Relaxed structures: GaN

Shear strain was applied to GaN between [1-100] and [0001]. The strain is the decrease of the right angle between them, in hundredths of a radian. Only the atoms relaxed in the strained cells.

GaN (P63mc), +1.5% shear strain between [1-100] and [0001], relaxed in PBEsol (VASP):
{"group": "Cm", "cell": {"a": 5.511, "b": 3.181, "c": 5.184, "beta": 90.86}, "sites": [["Ga", "2a", 0.1672, 0.5, 0.9992], ["Ga", "2a", 0.3339, 0, 0.4992], ["N", "2a", 0.1661, 0.5, 0.3758], ["N", "2a", 0.3327, 0, 0.8758]]}

GaN (P63mc), +3% shear strain between [1-100] and [0001], relaxed in PBEsol (VASP):
{"group": "Cm", "cell": {"a": 5.511, "b": 3.181, "c": 5.184, "beta": 91.72}, "sites": [["Ga", "2a", 0.1678, 0.5, 0.9992], ["Ga", "2a", 0.3345, 0, 0.4992], ["N", "2a", 0.1656, 0.5, 0.3758], ["N", "2a", 0.3321, 0, 0.8758]]}

GaN (P63mc), +4.5% shear strain between [1-100] and [0001], relaxed in PBEsol (VASP):
{"group": "Cm", "cell": {"a": 5.512, "b": 3.181, "c": 5.185, "beta": 92.58}, "sites": [["Ga", "2a", 0.1683, 0.5, 0.9993], ["Ga", "2a", 0.3351, 0, 0.4993], ["N", "2a", 0.1652, 0.5, 0.3757], ["N", "2a", 0.3313, 0, 0.8757]]}
